Relaxed structures: ScFe4P2

Films of ScFe4P2 with (001) faces were cut to different thicknesses. Each has the bulk's composition, and bare surfaces. The in-plane lattice was held at the bulk's, and all atoms relaxed.

ScFe4P2 (P42/mnm), spin-polarized, relaxed in PBEsol:
{"group": "P4_2/mnm", "cell": {"a": 6.795, "c": 3.518}, "sites": [["Fe", "8i", 0.0802, 0.3429, 0.5], ["P", "4f", 0.2208, 0.7792, 0.5], ["Sc", "2a", 0, 0, 0]]}

The (001) surface of ScFe4P2 (P42/mnm), 3.5 Å film, spin-polarized, relaxed in PBEsol:
14
Lattice="6.7952 0 0 0 6.7952 0 0 0 14.7561" pbc="T T F"
P 5.264 1.531 6.348
P 1.531 5.264 6.348
Fe 2.39 0.609 6.478
Fe 0.609 2.39 6.478
Fe 6.186 4.405 6.478
Fe 4.405 6.186 6.478
Sc 3.398 3.398 6.85
Sc 0 0 7.907
Fe 4.007 1.008 8.278
Fe 5.787 2.788 8.278
Fe 1.008 4.007 8.278
Fe 2.788 5.787 8.278
P 1.867 1.867 8.408
P 4.928 4.928 8.408

The (001) surface of ScFe4P2 (P42/mnm), 3.5 Å film, spin-polarized, relaxed in r2SCAN:
14
Lattice="7.2113 0 0 0 7.2113 0 0 0 14.7561" pbc="T T F"
P 5.596 1.615 6.42
P 1.615 5.596 6.42
Fe 2.476 0.504 6.545
Fe 0.504 2.476 6.545
Fe 6.708 4.735 6.545
Fe 4.735 6.708 6.545
Sc 3.606 3.606 6.892
Sc 0 0 7.864
Fe 4.109 1.13 8.211
Fe 6.082 3.102 8.211
Fe 1.13 4.109 8.211
Fe 3.102 6.082 8.211
P 1.991 1.991 8.336
P 5.22 5.22 8.336

The (001) surface of ScFe4P2 (P42/mnm), 5.3 Å film, spin-polarized, relaxed in PBEsol:
21
Lattice="6.7952 0 0 0 6.7952 0 0 0 16.5121" pbc="T T F"
P 5.289 1.506 6.386
P 1.506 5.289 6.386
Fe 2.345 0.56 6.51
Fe 0.56 2.345 6.51
Fe 6.235 4.45 6.51
Fe 4.45 6.235 6.51
Sc 3.398 3.398 6.596
Sc 0 0 8.256
Fe 3.995 1.067 8.256
P 1.941 1.941 8.256
Fe 5.728 2.8 8.256
Fe 1.067 3.995 8.256
P 4.855 4.855 8.256
Fe 2.8 5.728 8.256
Sc 3.398 3.398 9.916
Fe 2.345 0.56 10.002
Fe 0.56 2.345 10.002
Fe 6.235 4.45 10.002
Fe 4.45 6.235 10.002
P 5.289 1.506 10.127
P 1.506 5.289 10.127

The (001) surface of ScFe4P2 (P42/mnm), 5.3 Å film, spin-polarized, relaxed in r2SCAN (doubtful):
21
Lattice="7.2113 0 0 0 7.2113 0 0 0 16.5121" pbc="T T F"
P 5.564 1.647 6.316
P 1.647 5.564 6.316
Sc 3.606 3.606 6.644
Fe 2.451 0.467 6.686
Fe 0.467 2.451 6.686
Fe 6.744 4.76 6.686
Fe 4.76 6.744 6.686
Sc 0 0 8.256
Fe 4.246 1.208 8.256
P 2.154 2.154 8.256
Fe 6.003 2.966 8.256
Fe 1.208 4.246 8.256
P 5.057 5.057 8.256
Fe 2.966 6.003 8.256
Fe 2.451 0.467 9.826
Fe 0.467 2.451 9.826
Fe 6.744 4.76 9.826
Fe 4.76 6.744 9.826
Sc 3.606 3.606 9.868
P 5.564 1.647 10.196
P 1.647 5.564 10.196

The (001) surface of ScFe4P2 (P42/mnm), 7.0 Å film, spin-polarized, relaxed in PBEsol:
28
Lattice="6.7952 0 0 0 6.7952 0 0 0 18.2682" pbc="T T F"
P 5.287 1.508 6.387
P 1.508 5.287 6.387
Fe 2.331 0.568 6.511
Fe 0.568 2.331 6.511
Fe 6.227 4.464 6.511
Fe 4.464 6.227 6.511
Sc 3.398 3.398 6.622
Sc 0 0 8.203
Fe 3.967 1.068 8.256
P 1.926 1.926 8.272
Fe 5.728 2.828 8.256
Fe 1.068 3.967 8.256
P 4.869 4.869 8.272
Fe 2.828 5.728 8.256
Fe 2.33 0.569 10.012
P 5.324 1.471 9.997
Fe 0.569 2.33 10.012
Fe 6.226 4.465 10.012
P 1.471 5.324 9.997
Fe 4.465 6.226 10.012
Sc 3.398 3.398 10.065
Sc 0 0 11.646
Fe 3.966 1.066 11.757
Fe 5.729 2.829 11.757
Fe 1.066 3.966 11.757
Fe 2.829 5.729 11.757
P 1.889 1.889 11.881
P 4.906 4.906 11.881

The (001) surface of ScFe4P2 (P42/mnm), 7.0 Å film, spin-polarized, relaxed in r2SCAN (doubtful):
28
Lattice="7.2113 0 0 0 7.2113 0 0 0 18.2682" pbc="T T F"
P 5.54 1.671 6.364
P 1.671 5.54 6.364
Fe 2.457 0.46 6.686
Fe 0.46 2.457 6.686
Sc 3.606 3.606 6.656
Fe 6.752 4.754 6.686
Fe 4.754 6.752 6.686
Sc 0 0 8.199
P 2.166 2.166 8.2
P 5.046 5.046 8.2
Fe 4.248 1.205 8.355
Fe 6.006 2.964 8.355
Fe 1.205 4.248 8.355
Fe 2.964 6.006 8.355
Fe 2.4 0.642 9.914
Fe 0.642 2.4 9.914
Fe 6.569 4.811 9.914
Fe 4.811 6.569 9.914
P 5.771 1.44 10.068
Sc 3.606 3.606 10.07
P 1.44 5.771 10.068
Sc 0 0 11.613
Fe 4.065 1.148 11.582
Fe 6.063 3.146 11.582
Fe 1.148 4.065 11.582
Fe 3.146 6.063 11.582
P 1.935 1.935 11.904
P 5.277 5.277 11.904

The (001) surface of ScFe4P2 (P42/mnm), 8.8 Å film, spin-polarized, relaxed in PBEsol:
35
Lattice="6.7952 0 0 0 6.7952 0 0 0 20.0243" pbc="T T F"
P 5.291 1.504 6.387
P 1.504 5.291 6.387
Fe 2.329 0.561 6.513
Fe 0.561 2.329 6.513
Fe 6.234 4.466 6.513
Fe 4.466 6.234 6.513
Sc 3.398 3.398 6.614
Sc 0 0 8.208
Fe 3.966 1.069 8.253
P 1.924 1.924 8.256
Fe 5.727 2.829 8.253
Fe 1.069 3.966 8.253
P 4.872 4.872 8.256
Fe 2.829 5.727 8.253
Fe 2.323 0.561 10.012
P 5.315 1.48 10.012
Fe 0.561 2.323 10.012
Sc 3.398 3.398 10.012
Fe 6.235 4.472 10.012
P 1.48 5.315 10.012
Fe 4.472 6.235 10.012
Sc 0 0 11.816
Fe 3.966 1.069 11.771
P 1.924 1.924 11.768
Fe 5.727 2.829 11.771
Fe 1.069 3.966 11.771
P 4.872 4.872 11.768
Fe 2.829 5.727 11.771
Sc 3.398 3.398 13.41
Fe 2.329 0.561 13.511
Fe 0.561 2.329 13.511
Fe 6.234 4.466 13.511
Fe 4.466 6.234 13.511
P 5.291 1.504 13.637
P 1.504 5.291 13.637

The (001) surface of ScFe4P2 (P42/mnm), 8.8 Å film, spin-polarized, relaxed in r2SCAN (doubtful):
35
Lattice="7.2113 0 0 0 7.2113 0 0 0 20.0243" pbc="T T F"
P 5.582 1.629 6.395
P 1.629 5.582 6.395
Fe 2.472 0.483 6.654
Fe 0.483 2.472 6.654
Sc 3.606 3.606 6.727
Fe 6.729 4.739 6.654
Fe 4.739 6.729 6.654
Sc 0 0 8.244
P 2.115 2.115 8.242
P 5.096 5.096 8.242
Fe 4.227 1.197 8.312
Fe 6.014 2.984 8.312
Fe 1.197 4.227 8.312
Fe 2.984 6.014 8.312
Fe 2.42 0.624 10.012
P 5.735 1.477 10.012
Fe 0.624 2.42 10.012
Sc 3.606 3.606 10.012
Fe 6.588 4.791 10.012
P 1.477 5.735 10.012
Fe 4.791 6.588 10.012
Fe 4.227 1.197 11.713
Fe 6.014 2.984 11.713
Fe 1.197 4.227 11.713
Fe 2.984 6.014 11.713
Sc 0 0 11.78
P 2.115 2.115 11.782
P 5.096 5.096 11.782
Sc 3.606 3.606 13.297
Fe 2.472 0.483 13.37
Fe 0.483 2.472 13.37
Fe 6.729 4.739 13.37
Fe 4.739 6.729 13.37
P 5.582 1.629 13.629
P 1.629 5.582 13.629
